Crystal record: AgSF6 (Fm-3m)

This crystal was derived from AgTeF6 (C2/m) by replacing Te by S.

The geometry is from r2SCAN (our DFT code, 500 eV cutoff) under symmetry constraints. Values from the hybrid HSE06 (our DFT code), PBEsol (our DFT code) and the machine-learned potential PET-MAD-S 1.6 follow a separate relaxation.

Computing times, on virtual CPUs of a shared AMD EPYC server
Method | k-points | One run
r2SCAN (our DFT code) | 8×8×8 | 26 s on 1 CPU
PBEsol (our DFT code) | 8×8×8 | 15 s on 1 CPU
rSCAN (GPAW) | 8×8×8 | not given
MS1 (VASP) | 8×8×8 | not given
HSE06 (our DFT code) | 7×7×7 | 29 s on 6 CPUs
PET-MAD-S 1.6 | n/a | under 1 s on 1 CPU
One run is the wall time to compute the 8-atom cell from scratch, at fixed geometry with those k-points, plus any analysis of its bands, orbitals and charges, which differs between methods.

A machine-learned potential finds that this structure, once disturbed, distorts and gains at least 52 meV per atom. The formation energy's elemental references include the S8 molecule. HSE06 tends to make a metal's bands too wide and its moments too large, so a GGA is often nearer to measurement. The density of states is a broadened average over interpolated bands, and can be 20% or more from the value at the Fermi level itself.

Property | Method and value
Formation energy (eV/atom) | r2SCAN gives −1.434, HSE06 gives −1.341, PBEsol gives −1.389, PET-MAD-S 1.6 gives −1.446
Volume per atom (Å³) | r2SCAN gives 17.03, HSE06 gives 18.10, PBEsol gives 16.85, PET-MAD-S 1.6 gives 16.89
Bulk modulus (GPa) | HSE06 gives 22, PBEsol gives 38
Density of states at E_F (states/eV per atom) | r2SCAN gives 0.19, HSE06 gives 0.22, PBEsol gives 0.17
Shear modulus (GPa) | HSE06 gives 6, PBEsol gives 10
Highest phonon at Γ (cm⁻¹) | r2SCAN gives 550, HSE06 gives 599, PBEsol gives 547, PET-MAD-S 1.6 gives 567

It has no band gap in r2SCAN, and the states at the Fermi level are mainly F p and S s. It has none in HSE06 either. Local-orbital LDA in the program SIESTA disagrees on the bulk modulus, giving 65 GPa.

At 0 K, r2SCAN finds no imaginary vibration at the zone centre, though local-orbital LDA in the program SIESTA finds a vibration that is very soft or unstable.

Cubic, Fm-3m (No. 225), with a = 8.168 Å
F 24e (0, 0, 0.288)
Ag 4a (0, 0, 0)
S 4b (0, 0, 1/2)